Relaxed structures: V3Pd

In V3Pd, one V atom in 24 was replaced by Sn or Pt. All runs used one cell of 32 atoms, in which the atoms and the lattice relaxed.

Sn substituting for V in V3Pd (Pm-3n), 1 in 24, relaxed in r2SCAN:
{"group": "I-4m2", "cell": {"a": 9.585, "c": 9.666}, "sites": [["Pd", "8i", 0, 0.2447, 0.8755], ["Pd", "8i", 0, 0.2477, 0.3718], ["Sn", "2d", 0, 0.5, 0.75], ["V", "2a", 0, 0, 0], ["V", "2b", 0, 0, 0.5], ["V", "2c", 0, 0.5, 0.25], ["V", "4e", 0, 0, 0.2506], ["V", "4f", 0, 0.5, 0.0219], ["V", "16j", 0.1253, 0.2515, 0.1244], ["V", "16j", 0.1259, 0.2481, 0.6232]]}

Sn substituting for V in V3Pd (Pm-3n), 1 in 24, relaxed in PBEsol:
{"group": "I-4m2", "cell": {"a": 9.525, "c": 9.603}, "sites": [["Pd", "8i", 0, 0.245, 0.8757], ["Pd", "8i", 0, 0.2476, 0.3718], ["Sn", "2d", 0, 0.5, 0.75], ["V", "2a", 0, 0, 0], ["V", "2b", 0, 0, 0.5], ["V", "2c", 0, 0.5, 0.25], ["V", "4e", 0, 0, 0.2504], ["V", "4f", 0, 0.5, 0.0215], ["V", "16j", 0.1254, 0.2515, 0.1245], ["V", "16j", 0.1257, 0.2479, 0.623]]}

Sn substituting for V in V3Pd (Pm-3n), 1 in 24, relaxed in r2SCAN+SOC:
{"group": "I-4m2", "cell": {"a": 9.585, "c": 9.664}, "sites": [["Pd", "8i", 0, 0.245, 0.8759], ["Pd", "8i", 0, 0.2479, 0.3722], ["Sn", "2d", 0, 0.5, 0.75], ["V", "2a", 0, 0, 0], ["V", "2b", 0, 0, 0.5], ["V", "2c", 0, 0.5, 0.25], ["V", "4e", 0, 0, 0.2505], ["V", "4f", 0, 0.5, 0.0217], ["V", "16j", 0.1254, 0.2514, 0.1247], ["V", "16j", 0.1259, 0.248, 0.6233]]}

Sn substituting for V in V3Pd (Pm-3n), 1 in 24, relaxed in HSE06:
{"group": "I-4m2", "cell": {"a": 9.543, "c": 9.616}, "sites": [["Pd", "8i", 0, 0.245, 0.8761], ["Pd", "8i", 0, 0.2478, 0.3723], ["Sn", "2d", 0, 0.5, 0.75], ["V", "2a", 0, 0, 0], ["V", "2b", 0, 0, 0.5], ["V", "2c", 0, 0.5, 0.25], ["V", "4e", 0, 0, 0.2533], ["V", "4f", 0, 0.5, 0.0252], ["V", "16j", 0.1261, 0.2512, 0.1244], ["V", "16j", 0.1267, 0.2485, 0.6239]]}

Sn substituting for V in V3Pd (Pm-3n), 1 in 24, relaxed in HISS (doubtful: the cells may differ in a second way, such as a distortion that only some of them made, so their differences needn't come from the stated change):
{"group": "I-4m2", "cell": {"a": 9.544, "c": 9.627}, "sites": [["Pd", "8i", 0, 0.2465, 0.8771], ["Pd", "8i", 0, 0.2481, 0.3718], ["Sn", "2d", 0, 0.5, 0.75], ["V", "2a", 0, 0, 0], ["V", "2b", 0, 0, 0.5], ["V", "2c", 0, 0.5, 0.25], ["V", "4e", 0, 0, 0.2543], ["V", "4f", 0, 0.5, 0.0272], ["V", "16j", 0.1291, 0.25, 0.1247], ["V", "16j", 0.1314, 0.2489, 0.624]]}

Pt substituting for V in V3Pd (Pm-3n), 1 in 24, relaxed in r2SCAN:
{"group": "I-4m2", "cell": {"a": 9.546, "c": 9.617}, "sites": [["Pd", "8i", 0, 0.2441, 0.8807], ["Pd", "8i", 0, 0.2466, 0.3758], ["Pt", "2d", 0, 0.5, 0.75], ["V", "2a", 0, 0, 0], ["V", "2b", 0, 0, 0.5], ["V", "2c", 0, 0.5, 0.25], ["V", "4e", 0, 0, 0.2501], ["V", "4f", 0, 0.5, 0.0141], ["V", "16j", 0.1231, 0.2531, 0.6278], ["V", "16j", 0.1271, 0.2528, 0.1281]]}

Pt substituting for V in V3Pd (Pm-3n), 1 in 24, relaxed in PBEsol:
{"group": "I-4m2", "cell": {"a": 9.487, "c": 9.559}, "sites": [["Pd", "8i", 0, 0.2441, 0.8803], ["Pd", "8i", 0, 0.2462, 0.3754], ["Pt", "2d", 0, 0.5, 0.75], ["V", "2a", 0, 0, 0], ["V", "2b", 0, 0, 0.5], ["V", "2c", 0, 0.5, 0.25], ["V", "4e", 0, 0, 0.2499], ["V", "4f", 0, 0.5, 0.014], ["V", "16j", 0.1231, 0.2533, 0.6275], ["V", "16j", 0.127, 0.2528, 0.1279]]}

Pt substituting for V in V3Pd (Pm-3n), 1 in 24, relaxed in r2SCAN+SOC:
{"group": "I-4m2", "cell": {"a": 9.544, "c": 9.62}, "sites": [["Pd", "8i", 0, 0.2446, 0.881], ["Pd", "8i", 0, 0.247, 0.3761], ["Pt", "2d", 0, 0.5, 0.75], ["V", "2a", 0, 0, 0], ["V", "2b", 0, 0, 0.5], ["V", "2c", 0, 0.5, 0.25], ["V", "4e", 0, 0, 0.2498], ["V", "4f", 0, 0.5, 0.0139], ["V", "16j", 0.123, 0.2528, 0.628], ["V", "16j", 0.1271, 0.2525, 0.1283]]}

Pt substituting for V in V3Pd (Pm-3n), 1 in 24, relaxed in HSE06:
{"group": "I-4m2", "cell": {"a": 9.493, "c": 9.591}, "sites": [["Pd", "8i", 0, 0.2454, 0.8826], ["Pd", "8i", 0, 0.2474, 0.3779], ["Pt", "2d", 0, 0.5, 0.75], ["V", "2a", 0, 0, 0], ["V", "2b", 0, 0, 0.5], ["V", "2c", 0, 0.5, 0.25], ["V", "4e", 0, 0, 0.2508], ["V", "4f", 0, 0.5, 0.0176], ["V", "16j", 0.1216, 0.2527, 0.6294], ["V", "16j", 0.1275, 0.2524, 0.129]]}

Pt substituting for V in V3Pd (Pm-3n), 1 in 24, relaxed in HISS (doubtful: the cells may differ in a second way, such as a distortion that only some of them made, so their differences needn't come from the stated change):
{"group": "I-4m2", "cell": {"a": 9.523, "c": 9.567}, "sites": [["Pd", "8i", 0, 0.2466, 0.8802], ["Pd", "8i", 0, 0.2511, 0.3766], ["Pt", "2d", 0, 0.5, 0.75], ["V", "2a", 0, 0, 0], ["V", "2b", 0, 0, 0.5], ["V", "2c", 0, 0.5, 0.25], ["V", "4e", 0, 0, 0.2521], ["V", "4f", 0, 0.5, 0.0147], ["V", "16j", 0.1304, 0.252, 0.6273], ["V", "16j", 0.131, 0.251, 0.1258]]}
